Crystal record: Hg3Sn (C2/m)

Hg3Sn was derived from In3Sn (C2/m) by replacing In by Hg.

We optimised the atoms and lattice with plane-wave PBEsol in our DFT code, keeping the symmetry. For comparison we relaxed it with the machine-learned potential PET-OMAD-S.

Computing times, on virtual CPUs of a shared Intel Xeon (Granite Rapids) server
Method | k-points | One run
PBEsol (our DFT code) | 12×12×3 | 90 s on 1 CPU
PET-OMAD-S | n/a | under 1 s on 1 CPU
One run is the wall time to compute the 4-atom cell from scratch, at fixed geometry with those k-points, plus any analysis of its bands, orbitals and charges, which differs between methods.

The cell's proportions changed by 65% as it relaxed. The density of states is a broadened average over interpolated bands, and can be 20% or more from the value at the Fermi level itself. The Fermi velocity is from interpolated bands, which at times puts it 10 to 20% too low.

The crystal is monoclinic (C2/m). Its primitive cell in extended XYZ format, in Å:
4
Lattice="2.646 -1.5927 -0.8481 2.646 1.5927 -0.8481 -5.6335 0 13.7303" pbc="T T T"
Hg -1.401 0 9.34
Hg -2.817 0 6.865
Hg 1.06 0 2.694
Sn 0 0 0

At 0 K, PBEsol finds almost no stiffness against one strain, though PBEsol in the program VASP finds no imaginary vibration at the zone centre.

Property | Method and value
Formation energy (eV/atom) | PBEsol gives −0.014, PET-OMAD-S gives −0.006
Volume per atom (Å³) | PBEsol gives 25.13, PET-OMAD-S gives 24.69
Density of states at E_F (states/eV per atom) | PBEsol gives 0.30
Highest phonon at Γ (cm⁻¹) | PBEsol gives 133, PET-OMAD-S gives 128
Mean Fermi velocity (10⁵ m/s) | PBEsol gives 10.6

It has no band gap in PBEsol. With 17×17×4 k-points in place of 12×12×3, PBEsol gives a density of states at E_F of 0.35 states/eV per atom. Local-orbital WC in the program SIESTA has no result, as its relaxation didn't settle in 14 steps.